Relaxed structures: Bi2InSbTe6

In a sheet of Bi2InSbTe6, one Bi atom in 4 (site 1 of 2) was replaced by Zr, Sn or Pb. All runs used one cell of 20 atoms, in which the atoms and the in-plane lattice relaxed.

A sheet of Bi2InSbTe6, relaxed in PBEsol (GPAW):
20
Lattice="7.4172 4.2853 0 -7.4172 4.2853 0 0 0 20.3935" pbc="T T F"
Te -2.536 4.285 6.503
Te 4.881 4.285 6.503
Te 1.349 2.143 6.635
Te 1.349 6.428 6.635
Bi -1.222 2.143 8.149
Bi -1.222 6.428 8.149
In -4.92 4.285 8.207
In 2.497 4.285 8.207
Te 3.642 2.143 10.124
Te 3.642 6.428 10.124
Te -7.367 4.285 10.175
Te 0.05 4.285 10.175
Sb -2.503 4.285 12.13
Sb 4.914 4.285 12.13
Bi 1.238 2.143 12.175
Bi 1.238 6.428 12.175
Te -1.366 2.143 13.815
Te -1.366 6.428 13.815
Te -4.857 4.285 13.899
Te 2.56 4.285 13.899

Zr substituting for Bi (site 1 of 2) in a sheet of Bi2InSbTe6, 1 in 4, spin-polarized, relaxed in r2SCAN (VASP):
20
Lattice="7.5218 4.337 0 -7.5218 4.337 0 0 0 20.3935" pbc="T T F"
Te 1.324 2.169 6.542
Te 5.113 4.176 6.602
Te -2.409 4.498 6.602
Te 1.129 6.506 6.745
Bi -1.21 2.169 8.078
In -4.948 4.33 8.083
In 2.574 4.344 8.083
Zr -1.242 6.506 8.345
Te -3.717 6.506 10.05
Te -0.062 4.424 10.122
Te 3.69 6.506 10.136
Te -0.062 8.587 10.122
Sb -2.531 4.339 12.123
Sb 4.991 4.336 12.123
Bi 1.245 6.506 12.168
Bi 1.261 2.169 12.261
Te -1.345 2.169 13.814
Te -1.365 6.506 13.832
Te -4.978 4.341 13.897
Te 2.543 4.333 13.897

Zr substituting for Bi (site 1 of 2) in a sheet of Bi2InSbTe6, 1 in 4, spin-polarized, relaxed in PBEsol (GPAW):
20
Lattice="7.3945 4.2751 0 -7.3945 4.2751 0 0 0 20.3935" pbc="T T F"
Te 1.301 2.138 6.549
Te 5.035 4.094 6.639
Te -2.36 4.456 6.639
Te 1.086 6.413 6.767
Bi -1.2 2.138 8.12
In -4.878 4.27 8.097
In 2.517 4.28 8.097
Zr -1.229 6.413 8.398
Te -0.033 4.35 10.117
Te -3.663 6.413 10.061
Te 3.633 6.413 10.128
Te -0.033 8.476 10.117
Sb -2.491 4.268 12.08
Sb 4.904 4.282 12.08
Bi 1.232 2.138 12.213
Bi 1.22 6.413 12.173
Te -1.34 2.138 13.789
Te -1.355 6.413 13.809
Te -4.87 4.275 13.875
Te 2.524 4.275 13.875

Sn substituting for Bi (site 1 of 2) in a sheet of Bi2InSbTe6, 1 in 4, relaxed in r2SCAN (VASP):
20
Lattice="7.5122 4.334 0 -7.5122 4.334 0 0 0 20.3935" pbc="T T F"
Te 4.927 4.289 6.544
Te -2.585 4.379 6.544
Te 1.331 2.167 6.578
Te 1.287 6.501 6.662
Bi -1.251 2.167 8.095
Sn -1.272 6.501 8.132
In -5.031 4.341 8.19
In 2.481 4.327 8.19
Te 3.725 2.167 10.089
Te -7.434 4.309 10.136
Te 0.079 4.359 10.136
Te 3.707 6.501 10.142
Bi 1.264 2.167 12.134
Sb -2.532 4.335 12.198
Sb 4.981 4.333 12.198
Bi 1.28 6.501 12.155
Te -1.351 2.167 13.84
Te -4.895 4.339 13.899
Te 2.617 4.329 13.899
Te -1.328 6.501 13.862

Sn substituting for Bi (site 1 of 2) in a sheet of Bi2InSbTe6, 1 in 4, relaxed in PBEsol (GPAW):
20
Lattice="7.3868 4.2713 0 -7.3868 4.2713 0 0 0 20.3935" pbc="T T F"
Te 1.323 2.136 6.605
Te 4.856 4.223 6.559
Te -2.53 4.319 6.559
Te 1.271 6.407 6.685
Bi -1.227 2.136 8.144
In -4.928 4.277 8.202
In 2.459 4.266 8.202
Sn -1.246 6.407 8.175
Te 3.665 2.136 10.095
Te -7.331 4.239 10.143
Te 0.056 4.303 10.143
Te 3.64 6.407 10.137
Bi 1.234 2.136 12.147
Sb -2.479 4.272 12.119
Sb 4.908 4.271 12.119
Bi 1.248 6.407 12.178
Te -1.357 2.136 13.809
Te -1.337 6.407 13.828
Te -4.806 4.28 13.887
Te 2.581 4.262 13.887

Pb substituting for Bi (site 1 of 2) in a sheet of Bi2InSbTe6, 1 in 4, spin-polarized, relaxed in r2SCAN (VASP):
20
Lattice="7.5827 4.3433 0 -7.5827 4.3433 0 0 0 20.3935" pbc="T T F"
Te -2.677 4.306 6.519
Te 4.906 4.381 6.519
Te 1.314 2.172 6.591
Te 1.346 6.515 6.632
Bi -1.298 2.172 8.096
Pb -1.3 6.515 8.115
In -5.107 4.346 8.174
In 2.476 4.341 8.174
Te 3.714 2.172 10.135
Te -7.458 4.348 10.173
Te 0.125 4.338 10.173
Te 3.747 6.515 10.166
Bi 1.303 2.172 12.159
Sb -2.547 4.338 12.185
Sb 5.035 4.349 12.185
Bi 1.309 6.515 12.163
Te -1.355 2.172 13.829
Te -1.33 6.515 13.839
Te -4.893 4.34 13.898
Te 2.69 4.346 13.898

Pb substituting for Bi (site 1 of 2) in a sheet of Bi2InSbTe6, 1 in 4, spin-polarized, relaxed in PBEsol (GPAW):
20
Lattice="7.4515 4.2752 0 -7.4515 4.2752 0 0 0 20.3935" pbc="T T F"
Te -2.614 4.229 6.532
Te 4.837 4.322 6.532
Te 1.313 2.138 6.627
Te 1.349 6.413 6.654
Pb -1.265 6.413 8.119
Bi -1.254 2.138 8.163
In -4.988 4.278 8.203
In 2.464 4.272 8.203
Te 3.657 2.138 10.129
Te -7.369 4.265 10.177
Te 0.083 4.285 10.177
Te 3.669 6.413 10.156
Sb -2.494 4.272 12.11
Sb 4.958 4.278 12.11
Bi 1.262 2.138 12.164
Bi 1.273 6.413 12.188
Te -1.361 2.138 13.798
Te -1.344 6.413 13.81
Te -4.814 4.279 13.886
Te 2.638 4.271 13.886
